Computed properties of MnFePtNi5 (Immm)

This crystal was derived from MnFePtNi5 (Amm2; itself made from Ni3Fe by substitution) by rearranging the Mn and Fe atoms into a pattern of space group Immm.

How was it computed?
Structure relaxed by PBE in the program VASP. Also run on that structure: all-electron LDA (FLEUR). Relaxed separately: the machine-learned potential MACE-MPA-0.

Computing times, on virtual CPUs of a shared server
Method | k-points | One run
PBE (VASP) | 6×6×6 | not given
LDA (FLEUR) | 6×6×6 | 35 min on 8 CPUs
MACE-MPA-0 | n/a | under 1 s on 1 CPU
One run is the wall time to compute the 16-atom cell from scratch, at fixed geometry with those k-points, plus any analysis of its bands, orbitals and charges, which differs between methods.

The formation energy's elemental references include antiferromagnetic fcc Mn. The spins were started parallel, and another order may lie lower.

What does the calculation predict?
Method | Formation energy (eV/atom) | Spin moment per atom (μB) | Volume per atom (Å³) | Bulk modulus (GPa)
PBE | −0.154 | 1.24 | 11.97 | n/a
MACE-MPA-0 | −0.156 | n/a | 11.99 | 202
LDA | n/a | 1.18 | n/a | n/a

It has no band gap in PBE, and the states at the Fermi level are mainly Ni d.

What is known of its stability?
At 0 K, MACE-MPA-0 finds no imaginary vibration at the zone centre.

Where are the atoms?
The crystal is orthorhombic (Immm). Its primitive cell in extended XYZ format, in Å:
16
Lattice="-3.618 3.6358 -3.6391 3.618 3.6358 -3.6391 3.618 -3.6358 -3.6391" pbc="T T T"
Mn 0 0 -7.227
Mn 0 0 -3.724
Fe 3.618 0 -7.221
Fe 3.618 0 -3.73
Ni 0 1.784 -5.475
Ni 3.618 1.757 -5.475
Ni 1.809 1.818 -3.656
Ni -1.809 1.818 -3.656
Ni 3.618 1.852 -9.115
Ni 3.618 -1.757 -5.475
Ni 1.834 0 -5.475
Ni 5.402 0 -5.475
Ni 1.809 -1.818 -3.656
Ni 1.809 1.818 -7.295
Pt -1.792 3.636 -5.475
Pt 1.792 3.636 -5.475